Computed properties of InGaAl8N10 (P4/m)

This crystal was derived from GaAl4N5 (I4/m; itself made from AlN by substitution) by replacing 50% of the Ga by In in an ordered pattern.

How was it computed?
We optimised the atoms and lattice with plane-wave HSE06 in VASP, keeping the symmetry. We then ran RPA@r2SCAN (VASP) on the result. For comparison we relaxed it with r2SCAN (VASP).

Computing times, on virtual CPUs of a shared Intel Xeon server
Method | k-points | One run
HSE06 (VASP) | 4×3×3 | 12 min on 16 CPUs
r2SCAN (VASP) | 5×3×3 | 5.3 min on 1 CPU
r2SCAN+rVV10 (VASP) | 5×3×3 | 4.2 min on 1 CPU
MS0 (VASP) | 5×3×3 | 2.2 min on 1 CPU
revPBE0 (VASP) | 3×2×2 | 6.4 min on 6 CPUs
RPA@r2SCAN (VASP) | n/a | 2.7 h on 16 CPUs
One run is the wall time to compute the 20-atom cell from scratch, at fixed geometry with those k-points, plus any analysis of its bands, orbitals and charges, which differs between methods. Semilocal runs correct the energies, forces and stresses of HSE06 (VASP) for a coarse k-mesh, and a single run's time leaves them out. The RPA's time for a cell covers about twenty starts of its program, on the primitive cell and several k-meshes, which count as one run.

The RPA's numerical error is about 5 meV per atom in a crystal with a clear gap and 15 in one without, or at times three times that, so it doesn't resolve smaller differences. The HSE06 k-mesh is coarse, which can put its gap about 0.05 eV off.

Where are the atoms?
data_InGaAl8N10
_symmetry_space_group_name_H-M 'P4/m'
_symmetry_Int_Tables_number 83
_cell_length_a 6.519
_cell_length_b 6.519
_cell_length_c 4.14
_cell_angle_alpha 90
_cell_angle_beta 90
_cell_angle_gamma 90
loop_
_atom_site_label
_atom_site_fract_x
_atom_site_fract_y
_atom_site_fract_z
N1 0 0 0
N2 0.5 0.5 0.5
N3 0.1098 0.3179 0.5
N4 0.3939 0.1952 0
Al1 0.1035 0.307 0
Al2 0.3993 0.2027 0.5
In1 0 0 0.5
Ga1 0.5 0.5 0

What does the calculation predict?
Property | Method and value
Band gap (eV) | HSE06 gives 4.19, r2SCAN gives 3.45
Formation energy (eV/atom) | HSE06 gives −1.013, r2SCAN gives −1.133, RPA@r2SCAN gives −1.074
Volume per atom (Å³) | HSE06 gives 8.80, r2SCAN gives 8.84
Harmonic-mean electron mass (m_e) | r2SCAN gives 0.405

In HSE06 the gap is indirect.

What is known of its stability?
At 0 K, the machine-learned potential PET-OMat-S finds no imaginary vibration in a supercell of 40 atoms. Its HSE06 energy of mixing from GaAl4N5 and InAl4N5 in the I4/m structure is +11 meV/atom.